Relaxed structures: LaBi3

Films of LaBi3 with (100) faces were cut to different thicknesses. Each has the bulk's composition, and bare surfaces. Indices refer to the conventional cell of the ordered crystal (I4/mmm). On the tetragonal axes of the simpler crystal in which La and Bi aren't told apart, (100) is of the type {110}. The in-plane lattice was held at the bulk's, and all atoms relaxed.

LaBi3 (I4/mmm), relaxed in r2SCAN:
{"group": "I4/mmm", "cell": {"a": 4.722, "c": 11.396}, "sites": [["Bi", "2b", 0, 0, 0.5], ["Bi", "4d", 0, 0.5, 0.25], ["La", "2a", 0, 0, 0]]}

LaBi3 (I4/mmm), relaxed in PBEsol:
{"group": "I4/mmm", "cell": {"a": 4.688, "c": 11.03}, "sites": [["Bi", "2b", 0, 0, 0.5], ["Bi", "4d", 0, 0.5, 0.25], ["La", "2a", 0, 0, 0]]}

The (100) surface of LaBi3 (I4/mmm), 4.7 Å film, relaxed in r2SCAN:
8
Lattice="11.3952 0 0 0 4.7217 0 0 0 15.3501" pbc="T T F"
Bi 0 2.361 6.185
Bi 2.606 0 6.62
Bi 8.789 0 6.62
La 5.698 2.361 6.832
La 0 0 8.518
Bi 3.091 2.361 8.73
Bi 8.304 2.361 8.73
Bi 5.698 0 9.165

The (100) surface of LaBi3 (I4/mmm), 4.7 Å film, relaxed in PBEsol:
8
Lattice="11.0299 0 0 0 4.688 0 0 0 15.3501" pbc="T T F"
Bi 0 2.344 6.243
Bi 2.546 0 6.621
Bi 8.484 0 6.621
La 5.515 2.344 6.771
La 0 0 8.579
Bi 2.969 2.344 8.729
Bi 8.06 2.344 8.729
Bi 5.515 0 9.108

The (100) surface of LaBi3 (I4/mmm), 7.1 Å film, relaxed in r2SCAN:
12
Lattice="11.3952 0 0 0 4.7217 0 0 0 17.7002" pbc="T T F"
Bi 0 2.361 6.194
Bi 2.661 0 6.505
Bi 8.734 0 6.505
La 5.698 2.361 6.727
La 0 0 8.85
Bi 5.698 0 8.85
Bi 2.798 2.361 8.85
Bi 8.597 2.361 8.85
La 5.698 2.361 10.973
Bi 2.661 0 11.195
Bi 8.734 0 11.195
Bi 0 2.361 11.507

The (100) surface of LaBi3 (I4/mmm), 7.1 Å film, relaxed in PBEsol:
12
Lattice="11.0299 0 0 0 4.688 0 0 0 17.7002" pbc="T T F"
Bi 0 2.344 6.237
Bi 2.603 0 6.544
Bi 8.427 0 6.544
La 5.515 2.344 6.726
La 0 0 8.85
Bi 5.515 0 8.85
Bi 2.703 2.344 8.85
Bi 8.327 2.344 8.85
La 5.515 2.344 10.974
Bi 2.603 0 11.157
Bi 8.427 0 11.157
Bi 0 2.344 11.463

The (100) surface of LaBi3 (I4/mmm), 9.4 Å film, relaxed in r2SCAN:
16
Lattice="11.3952 0 0 0 4.7217 0 0 0 20.0503" pbc="T T F"
Bi 0 2.361 6.172
Bi 2.503 0 6.476
Bi 8.892 0 6.476
La 5.698 2.361 6.814
Bi 2.899 2.361 8.649
Bi 8.496 2.361 8.649
La 0 0 8.748
Bi 5.698 0 8.916
Bi 0 2.361 11.134
La 5.698 2.361 11.302
Bi 2.799 0 11.401
Bi 8.597 0 11.401
La 0 0 13.236
Bi 3.195 2.361 13.575
Bi 8.201 2.361 13.575
Bi 5.698 0 13.878

The (100) surface of LaBi3 (I4/mmm), 9.4 Å film, relaxed in PBEsol:
16
Lattice="11.0299 0 0 0 4.688 0 0 0 20.0503" pbc="T T F"
Bi 0 2.344 6.253
Bi 2.46 0 6.532
Bi 8.569 0 6.532
La 5.515 2.344 6.798
La 0 0 8.835
Bi 2.766 2.344 8.759
Bi 8.264 2.344 8.759
Bi 5.515 0 8.874
Bi 0 2.344 11.177
La 5.515 2.344 11.215
Bi 2.749 0 11.291
Bi 8.281 0 11.291
La 0 0 13.253
Bi 3.055 2.344 13.518
Bi 7.975 2.344 13.518
Bi 5.515 0 13.798

The (100) surface of LaBi3 (I4/mmm), 11.8 Å film, relaxed in r2SCAN:
20
Lattice="11.3952 0 0 0 4.7217 0 0 0 22.4004" pbc="T T F"
Bi 0 2.361 6.151
Bi 2.571 0 6.43
Bi 8.824 0 6.43
La 5.698 2.361 6.803
Bi 2.788 2.361 8.664
Bi 8.607 2.361 8.664
La 0 0 8.754
Bi 5.698 0 8.915
Bi 2.713 0 11.2
Bi 8.683 0 11.2
Bi 0 2.361 11.2
La 5.698 2.361 11.2
Bi 5.698 0 13.486
La 0 0 13.646
Bi 2.788 2.361 13.737
Bi 8.607 2.361 13.737
La 5.698 2.361 15.598
Bi 2.571 0 15.97
Bi 8.824 0 15.97
Bi 0 2.361 16.249

The (100) surface of LaBi3 (I4/mmm), 11.8 Å film, relaxed in PBEsol:
20
Lattice="11.0299 0 0 0 4.688 0 0 0 22.4004" pbc="T T F"
Bi 0 2.344 6.221
Bi 2.518 0 6.535
Bi 8.512 0 6.535
La 5.515 2.344 6.785
La 0 0 8.828
Bi 2.725 2.344 8.778
Bi 8.304 2.344 8.778
Bi 5.515 0 8.893
Bi 2.71 0 11.2
Bi 8.32 0 11.2
Bi 0 2.344 11.2
La 5.515 2.344 11.2
Bi 5.515 0 13.507
La 0 0 13.572
Bi 2.725 2.344 13.622
Bi 8.304 2.344 13.622
La 5.515 2.344 15.615
Bi 2.518 0 15.866
Bi 8.512 0 15.866
Bi 0 2.344 16.179
